Relaxed structures: TaSi3C4

Hydrostatic pressure was applied to TaSi3C4. The atoms and the lattice relaxed at each pressure.

TaSi3C4 (Pm), unstable to distortion according to a learned potential, relaxed in rev-vdW-DF2 (CP2K):
{"group": "Pm", "cell": {"a": 6.472, "b": 2.813, "c": 7.189, "beta": 111.15}, "sites": [["C", "1a", 0.1429, 0, 0.0814], ["C", "1a", 0.3496, 0, 0.2495], ["C", "1a", 0.8624, 0, 0.6789], ["C", "1b", 0.4437, 0.5, 0.3291], ["Si", "1a", 0.1681, 0, 0.8177], ["Si", "1b", 0.4761, 0.5, 0.8328], ["Si", "1b", 0.669, 0.5, 0.5711], ["Ta", "1b", 0.8881, 0.5, 0.9394]]}

TaSi3C4 (Pm), at 3 GPa, relaxed in rev-vdW-DF2 (CP2K):
{"group": "Pm", "cell": {"a": 5.27, "b": 2.821, "c": 6.626, "beta": 106.51}, "sites": [["C", "1a", 0.1512, 0, 0.1132], ["C", "1a", 0.2957, 0, 0.3302], ["C", "1a", 0.6362, 0, 0.8578], ["C", "1b", 0.3154, 0.5, 0.4456], ["Si", "1a", 0.7849, 0, 0.1512], ["Si", "1b", 0.4093, 0.5, 0.7469], ["Si", "1b", 0.9317, 0.5, 0.4817], ["Ta", "1b", 0.9755, 0.5, 0.8733]]}
